Crystal record: In5GaP5Sb (Pmm2)

The starting structure is that of InP (F-43m), with 1/6 of the In replaced by Ga and 1/6 of the P replaced by Sb in one ordered arrangement.

How was it computed?
r2SCAN: meta-GGA DFT (our DFT code), gave the structure
HSE06: hybrid DFT (our DFT code), at the r2SCAN geometry

Computing times, on virtual CPUs of a shared AMD EPYC server
Method | k-points | One run
r2SCAN (our DFT code) | 7×7×2 | 2.2 min on 1 CPU
TPSS (VASP) | 7×7×2 | not given
TASK (VASP) | 7×7×2 | not given
PBE0-1/3 (our DFT code) | 4×4×1 | 2.1 min on 1 CPU
HSE06 (our DFT code) | 7×7×2 | 95 s on 6 CPUs
One run is the wall time to compute the 12-atom cell from scratch, at fixed geometry with those k-points, plus any analysis of its bands, orbitals and charges, which differs between methods.

Spin-orbit coupling is left out of the properties listed below, though the crystal holds Sb. The formation energy's elemental references include orthorhombic P. For the thermal conductivity, force constants were fitted to randomly displaced supercells, with k-meshes of their own, for the phonons' Boltzmann equation with three-phonon, four-phonon and isotope scattering. The crystal is perfect, ordered and at its 0 K volume, and conduction and scattering by electrons are left out. With r2SCAN or PBEsol, half of about 90 measured crystals came within a fifth and nine in ten within a factor of 2, not counting the softest and most anharmonic, for which no value is given. Where a gap was too narrow for Born charges, long-range dipole forces are left out, which in tests changed a value by up to about 10%. A random alloy can conduct several times less than an ordered one, and tens of times less if its masses differ widely. A learned potential lacks long-range dipole forces, and is typically 10 to 25% from DFT.

Where are the atoms?
The crystal is orthorhombic (Pmm2). Its primitive cell in JSON:
{"lattice_angstrom": [[4.1945, 0.0, 0.0], [0.0, 4.1928, 0.0], [0.0, 0.0, 17.8633]], "species": ["P", "P", "P", "P", "P", "Ga", "In", "In", "In", "In", "In", "Sb"], "fractional": [[0.5, 0.0, 0.26], [0.0, 0.5, 0.4249], [0.5, 0.0, 0.5894], [0.0, 0.5, 0.7544], [0.5, 0.0, 0.8941], [0.5, 0.5, 0.8241], [0.0, 0.0, 0.977], [0.5, 0.5, 0.1775], [0.0, 0.0, 0.3426], [0.5, 0.5, 0.5071], [0.0, 0.0, 0.6717], [0.0, 0.5, 0.0772]]}

What does the calculation predict?
Property | r2SCAN | HSE06
Band gap (eV) | 0.46 | 0.75
Formation energy (eV/atom) | −0.328 | n/a
Volume per atom (Å³) | 26.18 | n/a
Mean lattice thermal conductivity at 300 K (W/(m K)) | 13.9 | n/a

In r2SCAN the gap is direct; the valence edge is mainly Sb p and P p; the conduction edge is mainly In s and P s. PBE0-1/3 typically makes a semiconductor's gap 1.1 eV too wide. The hybrid PBE0-1/3 in our DFT code disagrees on the band gap, giving 1.89 eV. PBEsol+D3(BJ) in the program VASP disagrees on the band gap, giving 0.00 eV.

What is known of its stability?
At 0 K, r2SCAN finds no imaginary vibration at the zone centre.